Relaxed structures: TiTaGe2Si2

Films of TiTaGe2Si2 with (110) faces were cut to different thicknesses. Each has the bulk's composition, and bare surfaces. Indices refer to the conventional cell of the ordered crystal (F222). The in-plane lattice was held at the bulk's, and all atoms relaxed.

The (110) surface of TiTaGe2Si2 (F222), 4.2 Å film, relaxed in PBEsol (GPAW):
12
Lattice="8.6868 0 0 0 4.8666 0 0 0 16.4914" pbc="T T F"
Ge 5.508 3.104 6.743
Ge 3.924 0.445 6.789
Si 7.473 1.197 7.27
Si 1.917 3.643 7.289
Ti 1.343 1.202 7.609
Ta 8.068 3.654 7.764
Ta 3.724 2.405 8.728
Ti 5.687 4.856 8.882
Si 6.26 2.415 9.203
Si 3.13 4.862 9.222
Ge 8.267 0.747 9.702
Ge 1.165 2.955 9.748

The (110) surface of TiTaGe2Si2 (F222), 8.4 Å film, relaxed in PBEsol (GPAW):
24
Lattice="8.6868 0 0 0 4.8666 0 0 0 20.7154" pbc="T T F"
Ge 4.163 2.619 6.524
Si 6.747 0.266 6.699
Ti 2.13 1.213 7.259
Ta 0.003 3.632 7.266
Ge 4.44 0.092 7.764
Si 6.415 2.518 7.783
Si 2.246 3.673 8.433
Ge 8.626 1.211 8.461
Ti 6.489 0.012 9.383
Ta 4.357 2.448 9.362
Si 2.176 1.128 9.919
Ge 8.673 3.597 9.954
Ge 4.329 0.011 10.762
Si 6.519 2.481 10.797
Ti 2.145 3.597 11.332
Ta 0.013 1.161 11.353
Ge 4.283 2.398 12.254
Si 6.589 4.803 12.283
Si 2.071 1.091 12.932
Ge 0.097 3.517 12.952
Ta 4.347 4.844 13.449
Ti 6.474 2.396 13.457
Si 2.404 3.343 14.016
Ge 8.506 0.99 14.192
